Crystal record: Ba2Sr2Mn2O7 (P21/c)

The starting structure is that of Sr4Cu2O7 (P21/c), with Cu replaced by Mn, and the Sr on one of its sites replaced by Ba.

Method
VASP relaxed the atoms and the lattice in PBE+U, with PBE PAW potentials (O, Mn_pv, Sr_sv, Ba_sv_GW), a 520 eV cutoff, Gaussian smearing of 0.05 eV, U = 3.9 eV on Mn d and 4×4×2 k-points along the computed cell's own vectors. r2SCAN was run once at that geometry, with no U, from the same starting spins. The spins are collinear and spin–orbit coupling is left out, so no moment has an orbital part. An atom's moment is the part within a sphere round it, so the atoms' moments needn't add up to the cell's. In a test, such moments on V to Ni lay typically 0.2 to 0.4 μB from measured ordered moments. In a test, a search of spin orders like the one below ended with antiparallel spins for three in four known antiferromagnets, and with parallel ones for seven in eight ferromagnets.

Computing times, on virtual CPUs of a shared Intel Xeon server
Method | k-points | Work | Runs | Total CPU time
PBE+U (VASP) | 4×4×2 | 1 cell of 26 atoms, relaxed | 6 | 7.7 h
r2SCAN (VASP) | 4×4×2 | 1 cell of 26 atoms, fixed geometry | 1 | 2.5 h
A total includes any relaxation, mostly from another method's geometry, and further runs for band edges, spin states, other properties or references, whose cells and meshes can differ.

The PBE+U formation energy is against the pure elements, each relaxed by the same method but with no U on Mn. It includes the fitted corrections of Wang et al. (2021) that the Materials Project uses: −0.687 eV for each O and −1.668 eV for each Mn. In a test on known compounds, such values lay typically 0.05 eV per atom from measured enthalpies, and over 0.18 in one case of ten. It doesn't show whether the crystal is stable against other compounds.

Structure
The crystal is monoclinic (P21/c). Its 26-atom cell in extended XYZ format, in Å:
26
Lattice="7.059 0 0.0158 0 5.6972 0 -4.508 0 10.2122" pbc="T T T"
O 3.546 4.07 3.296
O 0.161 4.325 4.729
O -1.138 2.756 2.846
O -2.254 0 5.106
O 0 2.849 0
O 5.943 5.604 2.276
O 2.39 1.372 5.499
O 3.689 2.942 7.382
O 1.259 1.222 1.826
O -2.093 4.221 9.835
O 1.292 4.475 8.402
O 4.644 1.476 0.393
O -0.995 1.627 6.932
O -3.392 0.093 7.952
Mn -1.645 4.3 3.847
Mn 4.196 1.397 6.381
Mn -3.899 4.246 8.953
Mn 6.45 1.451 1.275
Sr 2.515 4.386 5.673
Sr 4.769 4.159 0.567
Sr 0.036 1.311 4.555
Sr -2.218 1.538 9.661
Ba 1.175 4.169 2.11
Ba 3.63 1.321 3.012
Ba -1.079 4.377 7.216
Ba 1.376 1.528 8.118

Spin moments in μB, in the same order of atoms:
PBE+U: −0.03 −0.02 0.02 0.00 0.00 0.02 0.02 −0.02 −0.03 0.02 0.03 −0.02 0.03 −0.02 3.81 −3.81 −3.81 3.81 0.00 0.00 0.00 0.00 0.00 0.00 0.00 0.00
r2SCAN: 0.00 0.01 0.07 0.00 0.00 0.07 −0.01 −0.07 0.00 −0.01 0.00 0.01 0.00 −0.07 3.63 −3.63 −3.63 3.63 0.00 0.00 0.00 0.00 0.00 0.00 0.00 0.00

Results
Net spin moment of the 26-atom cell: PBE+U gives 0.00 μB, r2SCAN gives 0.00 μB
Formation energy: PBE+U gives −2.713 eV/atom
Volume: PBE+U gives 15.81 Å³ per atom

In PBE+U the state given has antiparallel spins that cancel, and a gap at the computed k-points. Its spins started with sizes of 5 μB on Mn. The crystal was first relaxed from a start with parallel spins, and two other patterns of signs were then tried at that geometry. The lower lay 13 meV per atom of Mn below the first state, so it was relaxed in its turn and is the one given. The first had parallel spins, with a net moment of 16.00 μB for this cell. An order that wasn't tried may lie lower. The relaxation kept the symmetry of the atoms and their starting spins. Any distortions of under 0.02 Å were then averaged out.